YPtMn (Pmma)

This crystal was derived from YNiCu (P2/m) by replacing Cu by Mn, then replacing Ni by Pt.

How was it computed?
The geometry is from PBEsol (our DFT code, 420 eV cutoff) under symmetry constraints. Single-point runs followed with LDA (GPAW). Values from the machine-learned potential PET-OMat-S follow a separate relaxation.

Computing times, on virtual CPUs of a shared AMD EPYC server
Method | k-points | One run
PBEsol (our DFT code) | 9×9×5 | 63 s on 1 CPU
LDA (GPAW) | 9×9×5 | not given
PET-OMat-S | n/a | under 1 s on 1 CPU
PBEsol+DMFT (w2dynamics) | 10×8×6 | not given
One run is the wall time to compute the 6-atom cell from scratch, at fixed geometry with those k-points, plus any analysis of its bands, orbitals and charges, which differs between methods. DMFT's k-points and times are for primitive cells, which can have fewer atoms, and one run covers its bands and all the iterations of its loop.

A machine-learned potential finds that this structure, once disturbed, distorts and gains at least 56 meV per atom. The formation energy's elemental references include antiferromagnetic fcc Mn. Bulk YPtMn was computed with parallel spins. At its relaxed geometry under PBEsol, the lower of two antiparallel starts ends about 135 meV per magnetic atom lower, so the moment, gap and stability given are not the ground state's.

Where are the atoms?
The crystal is orthorhombic (Pmma). Its primitive cell in POSCAR format:
YPtMn
1.0
0 0 4.0384
3.8298 0 0
0 7.3116 0
Pt Mn Y
2 2 2
Direct
0.25 0.5 0.8885
0.75 0.5 0.1115
0.25 0.5 0.5604
0.75 0.5 0.4396
0.25 0 0.2468
0.75 0 0.7532

What does the calculation predict?
Formation energy (eV/atom): PBEsol gives −0.403, PET-OMat-S gives −0.498
Spin moment per atom (μB): PBEsol gives 0.54, LDA gives 0.35
Volume per atom (Å³): PBEsol gives 18.85, PET-OMat-S gives 20.43
Bulk modulus (GPa): PBEsol gives 115, PET-OMat-S gives 67

It has no band gap in PBEsol, and the states at the Fermi level are mainly Mn d. r2SCAN in our DFT code has no result, as it relaxes the crystal to another structure. OFR2 in the program VASP has no result, as it failed a test of convergence. Dynamical mean-field theory (PBEsol+DMFT in w2dynamics; U = 6 eV and J = 0.76 eV on Mn d) describes the paramagnet at 600 K. Such results depend on U and J. The paramagnet is a metal whose carriers scatter strongly off the large moments of Mn, so no mass enhancement is given. It has unscreened d moments of up to 2.0 μB.

What is known of its stability?
At 0 K, PBEsol finds no imaginary vibration at the zone centre, though PET-OMat-S finds it unstable, with imaginary vibration in a supercell of 24 atoms (down to 80i cm⁻¹).